Relaxed structures: GeSi10C

In GeSi10C, every Si atom was replaced by Sn or Pb. Each began in the structure of GeSi10C, and the atoms and the lattice relaxed within its symmetry.

GeSi10C (P3m1), relaxed in BEEF-vdW (VASP):
{"group": "P3m1", "cell": {"a": 3.771, "c": 18.525}, "sites": [["C", "1b", "1/3", "2/3", 0.9107], ["Ge", "1c", "2/3", "1/3", 0.071], ["Si", "1a", 0, 0, 0.119], ["Si", "1a", 0, 0, 0.2459], ["Si", "1a", 0, 0, 0.6341], ["Si", "1a", 0, 0, 0.7612], ["Si", "1b", "1/3", "2/3", 0.2904], ["Si", "1b", "1/3", "2/3", 0.4177], ["Si", "1b", "1/3", "2/3", 0.8071], ["Si", "1c", "2/3", "1/3", 0.4622], ["Si", "1c", "2/3", "1/3", 0.5896], ["Si", "1c", "2/3", "1/3", 0.9411]]}

GeSi10C (P3m1), relaxed in rVV10 (VASP):
{"group": "P3m1", "cell": {"a": 3.792, "c": 18.617}, "sites": [["C", "1b", "1/3", "2/3", 0.91], ["Ge", "1c", "2/3", "1/3", 0.071], ["Si", "1a", 0, 0, 0.1195], ["Si", "1a", 0, 0, 0.2464], ["Si", "1a", 0, 0, 0.634], ["Si", "1a", 0, 0, 0.7611], ["Si", "1b", "1/3", "2/3", 0.2907], ["Si", "1b", "1/3", "2/3", 0.418], ["Si", "1b", "1/3", "2/3", 0.8066], ["Si", "1c", "2/3", "1/3", 0.4623], ["Si", "1c", "2/3", "1/3", 0.5896], ["Si", "1c", "2/3", "1/3", 0.9408]]}

GeSi10C (P3m1), relaxed in r2SCAN+SOC (our DFT code):
{"group": "P3m1", "cell": {"a": 3.751, "c": 18.447}, "sites": [["C", "1b", "1/3", "2/3", 0.9116], ["Ge", "1c", "2/3", "1/3", 0.0706], ["Si", "1a", 0, 0, 0.1179], ["Si", "1a", 0, 0, 0.245], ["Si", "1a", 0, 0, 0.6345], ["Si", "1a", 0, 0, 0.7617], ["Si", "1b", "1/3", "2/3", 0.2898], ["Si", "1b", "1/3", "2/3", 0.4173], ["Si", "1b", "1/3", "2/3", 0.808], ["Si", "1c", "2/3", "1/3", 0.4622], ["Si", "1c", "2/3", "1/3", 0.5896], ["Si", "1c", "2/3", "1/3", 0.9417]]}

GeSn10C (P3m1), unstable to distortion according to a learned potential, relaxed in PBEsol (our DFT code):
{"group": "P3m1", "cell": {"a": 4.404, "c": 21.874}, "sites": [["C", "1b", "1/3", "2/3", 0.9213], ["Ge", "1c", "2/3", "1/3", 0.0659], ["Sn", "1a", 0, 0, 0.1041], ["Sn", "1a", 0, 0, 0.2337], ["Sn", "1a", 0, 0, 0.6411], ["Sn", "1a", 0, 0, 0.769], ["Sn", "1b", "1/3", "2/3", 0.2838], ["Sn", "1b", "1/3", "2/3", 0.4123], ["Sn", "1b", "1/3", "2/3", 0.8216], ["Sn", "1c", "2/3", "1/3", 0.4624], ["Sn", "1c", "2/3", "1/3", 0.5908], ["Sn", "1c", "2/3", "1/3", 0.944]]}

GeSn10C (P3m1), unstable to distortion according to a learned potential, relaxed in rVV10 (VASP):
{"group": "P3m1", "cell": {"a": 4.517, "c": 22.403}, "sites": [["C", "1b", "1/3", "2/3", 0.9208], ["Ge", "1c", "2/3", "1/3", 0.066], ["Sn", "1a", 0, 0, 0.1041], ["Sn", "1a", 0, 0, 0.2339], ["Sn", "1a", 0, 0, 0.6408], ["Sn", "1a", 0, 0, 0.7689], ["Sn", "1b", "1/3", "2/3", 0.2839], ["Sn", "1b", "1/3", "2/3", 0.4125], ["Sn", "1b", "1/3", "2/3", 0.8216], ["Sn", "1c", "2/3", "1/3", 0.4624], ["Sn", "1c", "2/3", "1/3", 0.591], ["Sn", "1c", "2/3", "1/3", 0.9441]]}

GeSn10C (P3m1), unstable to distortion according to a learned potential, relaxed in r2SCAN+SOC (our DFT code):
{"group": "P3m1", "cell": {"a": 4.433, "c": 21.867}, "sites": [["C", "1b", "1/3", "2/3", 0.9205], ["Ge", "1c", "2/3", "1/3", 0.0666], ["Sn", "1a", 0, 0, 0.1046], ["Sn", "1a", 0, 0, 0.2347], ["Sn", "1a", 0, 0, 0.6405], ["Sn", "1a", 0, 0, 0.7688], ["Sn", "1b", "1/3", "2/3", 0.2836], ["Sn", "1b", "1/3", "2/3", 0.4127], ["Sn", "1b", "1/3", "2/3", 0.8205], ["Sn", "1c", "2/3", "1/3", 0.4619], ["Sn", "1c", "2/3", "1/3", 0.5908], ["Sn", "1c", "2/3", "1/3", 0.9446]]}

GePb10C (P3m1), unstable to distortion according to a learned potential, relaxed in PBEsol (our DFT code):
{"group": "P3m1", "cell": {"a": 4.576, "c": 23.493}, "sites": [["C", "1b", "1/3", "2/3", 0.9249], ["Ge", "1c", "2/3", "1/3", 0.0644], ["Pb", "1a", 0, 0, 0.0996], ["Pb", "1a", 0, 0, 0.2281], ["Pb", "1a", 0, 0, 0.6442], ["Pb", "1a", 0, 0, 0.7697], ["Pb", "1b", "1/3", "2/3", 0.2826], ["Pb", "1b", "1/3", "2/3", 0.4088], ["Pb", "1b", "1/3", "2/3", 0.8297], ["Pb", "1c", "2/3", "1/3", 0.4632], ["Pb", "1c", "2/3", "1/3", 0.5893], ["Pb", "1c", "2/3", "1/3", 0.9457]]}

GePb10C (P3m1), unstable to distortion according to a learned potential, relaxed in BEEF-vdW (VASP):
{"group": "P3m1", "cell": {"a": 4.743, "c": 24.237}, "sites": [["C", "1b", "1/3", "2/3", 0.924], ["Ge", "1c", "2/3", "1/3", 0.0644], ["Pb", "1a", 0, 0, 0.0995], ["Pb", "1a", 0, 0, 0.2287], ["Pb", "1a", 0, 0, 0.6437], ["Pb", "1a", 0, 0, 0.7699], ["Pb", "1b", "1/3", "2/3", 0.2824], ["Pb", "1b", "1/3", "2/3", 0.4092], ["Pb", "1b", "1/3", "2/3", 0.8306], ["Pb", "1c", "2/3", "1/3", 0.4628], ["Pb", "1c", "2/3", "1/3", 0.5894], ["Pb", "1c", "2/3", "1/3", 0.9456]]}

GePb10C (P3m1), unstable to distortion according to a learned potential, relaxed in rVV10 (VASP):
{"group": "P3m1", "cell": {"a": 4.699, "c": 24.068}, "sites": [["C", "1b", "1/3", "2/3", 0.9254], ["Ge", "1c", "2/3", "1/3", 0.0644], ["Pb", "1a", 0, 0, 0.1], ["Pb", "1a", 0, 0, 0.2284], ["Pb", "1a", 0, 0, 0.6438], ["Pb", "1a", 0, 0, 0.7695], ["Pb", "1b", "1/3", "2/3", 0.2826], ["Pb", "1b", "1/3", "2/3", 0.4089], ["Pb", "1b", "1/3", "2/3", 0.8296], ["Pb", "1c", "2/3", "1/3", 0.463], ["Pb", "1c", "2/3", "1/3", 0.5891], ["Pb", "1c", "2/3", "1/3", 0.9452]]}

GePb10C (P3m1), unstable to distortion according to a learned potential, relaxed in r2SCAN+SOC (our DFT code):
{"group": "P3m1", "cell": {"a": 4.617, "c": 23.582}, "sites": [["C", "1b", "1/3", "2/3", 0.9246], ["Ge", "1c", "2/3", "1/3", 0.0645], ["Pb", "1a", 0, 0, 0.0992], ["Pb", "1a", 0, 0, 0.2278], ["Pb", "1a", 0, 0, 0.6443], ["Pb", "1a", 0, 0, 0.771], ["Pb", "1b", "1/3", "2/3", 0.2816], ["Pb", "1b", "1/3", "2/3", 0.4088], ["Pb", "1b", "1/3", "2/3", 0.8293], ["Pb", "1c", "2/3", "1/3", 0.4627], ["Pb", "1c", "2/3", "1/3", 0.5903], ["Pb", "1c", "2/3", "1/3", 0.946]]}
